Relaxed structures: LaAu2Sn

Films of LaAu2Sn with (110) faces were cut to different thicknesses. Each has the bulk's composition, and bare surfaces. The in-plane lattice was held at the bulk's, and all atoms relaxed.

LaAu2Sn (Fm-3m), relaxed in PBE (VASP):
{"group": "Fm-3m", "cell": {"a": 7.264}, "sites": [["Au", "8c", 0.25, 0.25, 0.25], ["La", "4b", 0, 0, 0.5], ["Sn", "4a", 0, 0, 0]]}

The (110) surface of LaAu2Sn (Fm-3m), 5.1 Å film, relaxed in PBE (VASP):
8
Lattice="5.1366 0 0 0 7.2642 0 0 0 15.5683" pbc="T T F"
Au 0 1.875 6.382
Au 0 5.389 6.382
Sn 2.568 3.632 6.532
La 2.568 0 6.768
La 0 3.632 8.801
Sn 0 0 9.037
Au 2.568 1.757 9.186
Au 2.568 5.507 9.186

The (110) surface of LaAu2Sn (Fm-3m), 7.7 Å film, relaxed in PBE (VASP):
12
Lattice="5.1366 0 0 0 7.2642 0 0 0 18.1366" pbc="T T F"
Au 0 1.936 6.458
Sn 2.568 3.632 6.475
Au 0 5.328 6.458
La 2.568 0 6.672
Sn 0 0 9.068
Au 2.568 1.915 9.068
La 0 3.632 9.068
Au 2.568 5.349 9.068
La 2.568 0 11.465
Au 0 1.936 11.679
Sn 2.568 3.632 11.662
Au 0 5.328 11.679

The (110) surface of LaAu2Sn (Fm-3m), 10.3 Å film, relaxed in PBE (VASP):
16
Lattice="5.1366 0 0 0 7.2642 0 0 0 20.7049" pbc="T T F"
Sn 2.568 3.632 6.164
La 2.568 0 6.549
Au 0 2.06 6.713
Au 0 5.204 6.713
Au 2.568 2.095 8.729
Au 2.568 5.169 8.729
Sn 0 0 8.846
La 0 3.632 9.578
La 2.568 0 11.126
Sn 2.568 3.632 11.859
Au 0 1.537 11.975
Au 0 5.727 11.975
Au 2.568 1.572 13.991
Au 2.568 5.692 13.991
La 0 3.632 14.156
Sn 0 0 14.541
